Computed properties of Cr2CoIrC (C2/m)

This crystal was modelled from Cr2Rh2C (R-3m) by replacing Rh by Ir, then replacing 50% of the Ir by Co in an ordered pattern.

We optimised the atoms and lattice with plane-wave PBEsol in VASP, keeping the symmetry. For comparison we relaxed it with the machine-learned potential SevenNet-l3i5.

Computing times, on virtual CPUs of a shared Intel Xeon server
Method | k-points | One run
PBEsol (VASP) | 11×7×11 | not given
r2SCAN (VASP) | 11×7×11 | not given
MS-PBEl (VASP) | 11×7×11 | not given
SevenNet-l3i5 | n/a | under 1 s on 1 CPU
PBEsol+DMFT (w2dynamics) | 14×8×14 | 17 min on 16 CPUs
One run is the wall time to compute the 10-atom cell from scratch, at fixed geometry with those k-points, plus any analysis of its bands, orbitals and charges, which differs between methods. DMFT's k-points and times are for primitive cells, which can have fewer atoms, and one run covers its bands and all the iterations of its loop.

The properties listed below are for a state with no moment on Co or Cr. The formation energy's elemental references include diamond-cubic C. The density of states is a broadened average over interpolated bands, and can be 20% or more from the value at the Fermi level itself.

The crystal is monoclinic, C2/m (No. 12), with a = 17.078 Å, b = 2.677 Å, c = 4.576 Å, β = 94.6°. Its sites are C 4i (0.2504, 0, 0.249); Cr 4i (0.1809, 0, 0.563), 4i (0.6816, 0, 0.067); Co 4i (0.0644, 0, 0.188); Ir 4i (0.4371, 0, 0.301).

At 0 K, SevenNet-l3i5 finds no imaginary vibration at the zone centre.

Property | Method and value
Formation energy (eV/atom) | PBEsol gives −0.084, SevenNet-l3i5 gives −0.101
Volume per atom (Å³) | PBEsol gives 10.43, SevenNet-l3i5 gives 11.02
Bulk modulus (GPa) | SevenNet-l3i5 gives 240
Density of states within 0.4 eV of E_F (states/eV per atom) | PBEsol gives 1.00

It has no band gap in PBEsol, and the states at the Fermi level are mainly Cr d and Co d. Dynamical mean-field theory (PBEsol+DMFT in w2dynamics; U = 7.3 eV and J = 0.88 eV on Co d; U = 4.5 eV and J = 0.7 eV on Cr d) describes the paramagnet at 600 K. Such results depend on U and J. The paramagnet is a Fermi liquid. It has a mass enhancement of 1.3 and no large unscreened d moment.